Computed properties of KTlPb2I6 (C2/m)

KTlPb2I6 was derived from TlPbI3 (Cmcm) by making a 2 + 2 superlattice of Tl and K (001) planes.

Structure relaxed by r2SCAN in the program VASP. Also run on that structure: the hybrid HSE06@PBE (GPAW). Relaxed separately: PBEsol (VASP).

Computing times, on virtual CPUs of a shared Intel Xeon server
Method | k-points | One run
r2SCAN (VASP) | 5×5×1 | not given
r2SCAN (GPAW) | 5×5×1 | 85 min on 8 CPUs
PBEsol (VASP) | 5×5×1 | not given
MS2 (GPAW) | 5×5×1 | 84 min on 8 CPUs
HSE06@PBE (GPAW) | 3×3×1 | 6 min on 8 CPUs
One run is the wall time to compute the 20-atom cell from scratch, at fixed geometry with those k-points, plus any analysis of its bands, orbitals and charges, which differs between methods.

Spin-orbit coupling is left out of the properties listed below, though the crystal holds I, Pb and Tl. The formation energy's elemental references include the I2 molecule.

data_KTlPb2I6
_symmetry_space_group_name_H-M 'C2/m'
_symmetry_Int_Tables_number 12
_cell_length_a 15.317
_cell_length_b 4.669
_cell_length_c 23.822
_cell_angle_alpha 90
_cell_angle_beta 90.09
_cell_angle_gamma 90
loop_
_atom_site_label
_atom_site_fract_x
_atom_site_fract_y
_atom_site_fract_z
I1 0.081 0 0.1249
I2 0.0798 0 0.6253
I3 0.6399 0 0.2777
I4 0.3579 0 0.2195
I5 0.3592 0 0.5294
I6 0.3587 0 0.0282
K1 0.248 0 0.3737
Tl1 0.7488 0 0.1233
Pb1 0 0 0
Pb2 0 0 0.5
Pb3 0.0023 0 0.7504

Property | Method and value
Band gap (eV) | r2SCAN gives 2.62, HSE06@PBE gives 2.84, PBEsol gives 2.07
Formation energy (eV/atom) | r2SCAN gives −1.100, PBEsol gives −0.968
Volume per atom (Å³) | r2SCAN gives 42.59, PBEsol gives 40.27
Harmonic-mean electron mass (m_e) | r2SCAN gives 0.423, PBEsol gives 0.364

In r2SCAN the gap is direct in this ordered cell; the valence edge is mainly I p.

At 0 K, local-orbital LDA in the program SIESTA finds no imaginary vibration at the zone centre, though the machine-learned potential MACE-MPA-0 finds a vibration that is very soft or unstable.